Relaxed structures: Ir

Biaxial strain was applied to pure Ir in the (11-20) plane. Positive strain is tensile. The atoms and the rest of the lattice relaxed, so that the only stress is the imposed one.

Ir (P63/mmc), relaxed in PBEsol+SOC (our DFT code):
{"group": "P6_3/mmc", "cell": {"a": 2.72, "c": 4.412}, "sites": [["Ir", "2c", "1/3", "2/3", 0.25]]}

Ir (P63/mmc), relaxed in optB88-vdW (SIESTA):
{"group": "P6_3/mmc", "cell": {"a": 2.759, "c": 4.476}, "sites": [["Ir", "2c", "1/3", "2/3", 0.25]]}

Ir (P63/mmc), +1.2% biaxial strain in the (11-20) plane, relaxed in r2SCAN (our DFT code):
{"group": "Cmcm", "cell": {"a": 2.707, "b": 4.786, "c": 4.473}, "sites": [["Ir", "4c", 0, 0.3339, 0.75]]}

Ir (P63/mmc), +1.2% biaxial strain in the (11-20) plane, relaxed in PBEsol (VASP):
{"group": "Cmcm", "cell": {"a": 2.699, "b": 4.772, "c": 4.464}, "sites": [["Ir", "4c", 0, 0.334, 0.75]]}

Ir (P63/mmc), +1.2% biaxial strain in the (11-20) plane, relaxed in OFR2 (VASP):
{"group": "Cmcm", "cell": {"a": 2.702, "b": 4.778, "c": 4.468}, "sites": [["Ir", "4c", 0, 0.3339, 0.75]]}

Ir (P63/mmc), +1.2% biaxial strain in the (11-20) plane, relaxed in HSE06 (our DFT code):
{"group": "Cmcm", "cell": {"a": 2.689, "b": 4.752, "c": 4.463}, "sites": [["Ir", "4c", 0, 0.3335, 0.75]]}

Ir (P63/mmc), +1.2% biaxial strain in the (11-20) plane, relaxed in optB88-vdW (SIESTA):
{"group": "Cmcm", "cell": {"a": 2.738, "b": 4.836, "c": 4.53}, "sites": [["Ir", "4c", 0, 0.3341, 0.75]]}

Ir (P63/mmc), +2.4% biaxial strain in the (11-20) plane, relaxed in r2SCAN (our DFT code):
{"group": "Cmcm", "cell": {"a": 2.688, "b": 4.842, "c": 4.526}, "sites": [["Ir", "4c", 0, 0.3342, 0.75]]}

Ir (P63/mmc), +2.4% biaxial strain in the (11-20) plane, relaxed in PBEsol (VASP):
{"group": "Cmcm", "cell": {"a": 2.679, "b": 4.828, "c": 4.516}, "sites": [["Ir", "4c", 0, 0.3345, 0.75]]}

Ir (P63/mmc), +2.4% biaxial strain in the (11-20) plane, relaxed in OFR2 (VASP):
{"group": "Cmcm", "cell": {"a": 2.682, "b": 4.835, "c": 4.521}, "sites": [["Ir", "4c", 0, 0.3343, 0.75]]}

Ir (P63/mmc), +2.4% biaxial strain in the (11-20) plane, relaxed in HSE06 (our DFT code):
{"group": "Cmcm", "cell": {"a": 2.671, "b": 4.808, "c": 4.516}, "sites": [["Ir", "4c", 0, 0.3337, 0.75]]}

Ir (P63/mmc), +2.4% biaxial strain in the (11-20) plane, relaxed in optB88-vdW (SIESTA):
{"group": "Cmcm", "cell": {"a": 2.717, "b": 4.893, "c": 4.584}, "sites": [["Ir", "4c", 0, 0.3351, 0.75]]}

Ir (P63/mmc), +3.6% biaxial strain in the (11-20) plane, relaxed in r2SCAN (our DFT code):
{"group": "Cmcm", "cell": {"a": 2.67, "b": 4.899, "c": 4.579}, "sites": [["Ir", "4c", 0, 0.3343, 0.75]]}

Ir (P63/mmc), +3.6% biaxial strain in the (11-20) plane, relaxed in PBEsol (VASP):
{"group": "Cmcm", "cell": {"a": 2.662, "b": 4.885, "c": 4.569}, "sites": [["Ir", "4c", 0, 0.3348, 0.75]]}

Ir (P63/mmc), +3.6% biaxial strain in the (11-20) plane, relaxed in PBEsol+SOC (our DFT code):
{"group": "Cmcm", "cell": {"a": 2.661, "b": 4.881, "c": 4.57}, "sites": [["Ir", "4c", 0, 0.3345, 0.75]]}

Ir (P63/mmc), +3.6% biaxial strain in the (11-20) plane, relaxed in OFR2 (VASP):
{"group": "Cmcm", "cell": {"a": 2.664, "b": 4.892, "c": 4.574}, "sites": [["Ir", "4c", 0, 0.3346, 0.75]]}

Ir (P63/mmc), +3.6% biaxial strain in the (11-20) plane, relaxed in HSE06 (our DFT code):
{"group": "Cmcm", "cell": {"a": 2.654, "b": 4.864, "c": 4.569}, "sites": [["Ir", "4c", 0, 0.3341, 0.75]]}

Ir (P63/mmc), +3.6% biaxial strain in the (11-20) plane, relaxed in optB88-vdW (SIESTA):
{"group": "Cmcm", "cell": {"a": 2.698, "b": 4.951, "c": 4.637}, "sites": [["Ir", "4c", 0, 0.3357, 0.75]]}

Ir (P63/mmc), +3.6% biaxial strain in the (11-20) plane, other dimensions held, relaxed in r2SCAN (our DFT code):
{"group": "Cmcm", "cell": {"a": 2.73, "b": 4.899, "c": 4.579}, "sites": [["Ir", "4c", 0, 0.3336, 0.75]]}

Ir (P63/mmc), +3.6% biaxial strain in the (11-20) plane, other dimensions held, relaxed in PBEsol (VASP):
{"group": "P2_1/m", "cell": {"a": 2.722, "b": 4.569, "c": 2.795, "beta": 119.11}, "sites": [["Ir", "2e", 0.334, 0.75, 0.6679]]}

Ir (P63/mmc), +3.6% biaxial strain in the (11-20) plane, other dimensions held, relaxed in OFR2 (VASP):
{"group": "Cmcm", "cell": {"a": 2.726, "b": 4.892, "c": 4.574}, "sites": [["Ir", "4c", 0, 0.3337, 0.25]]}

Ir (P63/mmc), +3.6% biaxial strain in the (11-20) plane, other dimensions held, relaxed in HSE06 (our DFT code):
{"group": "Cmcm", "cell": {"a": 2.711, "b": 4.864, "c": 4.569}, "sites": [["Ir", "4c", 0, 0.3332, 0.75]]}

Ir (P63/mmc), +3.6% biaxial strain in the (11-20) plane, other dimensions held, relaxed in optB88-vdW (SIESTA):
{"group": "Cmcm", "cell": {"a": 2.759, "b": 4.951, "c": 4.637}, "sites": [["Ir", "4c", 0, 0.3341, 0.75]]}
